Crystal record: BaYPd4 (F-43m)

BaYPd4 was modelled from BaLaPt4 (F-43m) by replacing La by Y, then replacing Pt by Pd.

How was it computed?
We optimised the atoms and lattice with plane-wave r2SCAN in VASP, keeping the symmetry. We then ran RPA@r2SCAN (VASP) on the result. For comparison we relaxed it with PBEsol (VASP) and the machine-learned potential PET-OMAD-S.

Computing times, on virtual CPUs of a shared Intel Xeon server
Method | k-points | One run
r2SCAN (VASP) | 9×9×9 | not given
PBEsol (VASP) | 9×9×9 | not given
MS2 (GPAW) | 9×9×9 | 84 s on 6 CPUs
r2SCAN-L (VASP) | 9×9×9 | not given
RPA@r2SCAN (VASP) | n/a | not given
PET-OMAD-S | n/a | under 1 s on 1 CPU
One run is the wall time to compute the 6-atom cell from scratch, at fixed geometry with those k-points, plus any analysis of its bands, orbitals and charges, which differs between methods. The RPA's time for a cell covers about twenty starts of its program, on the primitive cell and several k-meshes, which count as one run.

The RPA's numerical error is about 5 meV per atom in a crystal with a clear gap and 15 in one without, or at times three times that, so it doesn't resolve smaller differences. Optical values are for the mean permittivity over polarisations, from direct transitions, broadened by 0.1 eV or more, and lack excitons, local fields and phonons. They have a k-mesh of their own (14×14×14), which can leave them a few per cent off. Free electrons have Gaussian fillings of 0.2 eV here, and an assumed damping of 0.1 eV. In tests on known metals, the reflectance of orange or red light was typically 5 points off, but up to 30 in coloured ones such as copper and gold. In tests on known crystals, the index and extinction at 193 nm were typically 0.1 off, and at times 0.6. The density of states is a broadened average over interpolated bands, and can be 20% or more from the value at the Fermi level itself.

What does the calculation predict?
Formation energy (eV/atom): r2SCAN gives −0.636, PBEsol gives −0.623, RPA@r2SCAN gives −0.614, PET-OMAD-S gives −0.610
Volume per atom (Å³): r2SCAN gives 20.05, PBEsol gives 19.31, PET-OMAD-S gives 19.37
Reflectance at 589 nm (%): r2SCAN gives 55.7, PBEsol gives 53.1
Refractive index at 589 nm: r2SCAN gives 2.86, PBEsol gives 2.96
Extinction coefficient at 193 nm: r2SCAN gives 1.68, PBEsol gives 1.74
Bulk modulus (GPa): PET-OMAD-S gives 103
Density of states at E_F (states/eV per atom): r2SCAN gives 0.59, PBEsol gives 0.63

It has no band gap in r2SCAN.

What is known of its stability?
At 0 K, PET-OMAD-S finds no imaginary vibration in a supercell of 48 atoms.

Where are the atoms?
The crystal is cubic, F-43m (No. 216), with a = 7.837 Å. Its sites are Ba 4a (0, 0, 0); Y 4c (1/4, 1/4, 1/4); Pd 16e (0.124, 0.124, 0.624).